Crystal record: Ta2Nb2CrN5 (C2/m)

This crystal was built from Ta2Nb2VN5 (C2/m; itself made from NbN by substitution) by replacing V by Cr.

Method
Structure relaxed by PBEsol in the program VASP. Relaxed separately: the machine-learned potential SevenNet-l3i5.

Computing times, on virtual CPUs of a shared server
Method | k-points | One run
PBEsol (VASP) | 10×10×10 | 4.1 min on 16 CPUs
SevenNet-l3i5 | n/a | 2.1 s on 1 CPU
One run is the wall time to compute the 10-atom cell from scratch, at fixed geometry with those k-points, plus any analysis of its bands, orbitals and charges, which differs between methods.

A machine-learned potential finds that this structure, once disturbed, distorts and gains at least 25 meV per atom. The spins were started parallel, and another order may lie lower.

Properties
Formation energy (eV/atom): PBEsol gives −1.038, SevenNet-l3i5 gives −0.806
Spin moment per atom (μB): PBEsol gives 0.25
Volume per atom (Å³): PBEsol gives 10.18, SevenNet-l3i5 gives 10.47
Bulk modulus (GPa): SevenNet-l3i5 gives 224

It has no band gap in PBEsol, and the states at the Fermi level are mainly Nb d, Cr d and Ta d.

Stability
At 0 K, SevenNet-l3i5 finds it unstable, with imaginary vibration in a supercell of 80 atoms (down to 47i cm⁻¹).

Structure
The crystal is monoclinic (C2/m). Its primitive cell in JSON:
{"lattice_angstrom": [[0.0, -3.0719, 0.0], [-5.0509, 1.536, -0.0146], [-1.3966, 1.536, -6.5677]], "species": ["N", "N", "N", "N", "N", "Cr", "Nb", "Nb", "Ta", "Ta"], "fractional": [[0.401, 0.7094, 0.0926], [0.1907, 0.1032, 0.2783], [0.0, 0.5, 0.5], [0.8093, 0.8968, 0.7217], [0.599, 0.2906, 0.9074], [0.0, 0.0, 0.0], [0.608, 0.8137, 0.4023], [0.392, 0.1863, 0.5977], [0.194, 0.5998, 0.7882], [0.806, 0.4002, 0.2118]]}